Zr2FeBiTe2 (P-4m2)

Zr2FeBiTe2 was modelled from Zr2GaBiTe2 (P-4m2; itself made from ZrSnTe by substitution) by replacing Ga by Fe.

Method
We optimised the atoms and lattice with plane-wave PBEsol in VASP, keeping the symmetry. For comparison we relaxed it with the machine-learned potential MACE-MPA-0.

Computing times, on virtual CPUs of a shared server
Method | k-points | One run
PBEsol (VASP) | 9×9×4 | 4.9 min on 1 CPU
MACE-MPA-0 | n/a | under 1 s on 1 CPU
One run is the wall time to compute the 6-atom cell from scratch, at fixed geometry with those k-points, plus any analysis of its bands, orbitals and charges, which differs between methods.

The density of states is a broadened average over interpolated bands, and can be 20% or more from the value at the Fermi level itself. Bulk Zr2FeBiTe2 was computed with parallel spins. At its relaxed geometry under PBEsol, the lower of two antiparallel starts ends within 15 meV per magnetic atom, so the true order is left open.

Structure
The crystal is tetragonal (P-4m2). Its primitive cell in POSCAR format:
Zr2FeBiTe2
1.0
3.938 0 0
0 3.938 0
0 0 8.5771
Fe Zr Te Bi
1 2 2 1
Direct
0.5 0.5 0
0.5 0 0.2602
0 0.5 0.7398
0.5 0 0.6245
0 0.5 0.3755
0 0 0

Stability
At 0 K, MACE-MPA-0 finds it unstable, with imaginary vibration at the zone centre (down to 40i cm⁻¹).

Properties
Formation energy (eV/atom): PBEsol gives −0.466, MACE-MPA-0 gives −0.436
Spin moment per atom (μB): PBEsol gives 0.35
Volume per atom (Å³): PBEsol gives 22.17, MACE-MPA-0 gives 22.98
Density of states at E_F (states/eV per atom): PBEsol gives 0.83

It has no band gap in PBEsol, and the states at the Fermi level are mainly Fe d and Zr d.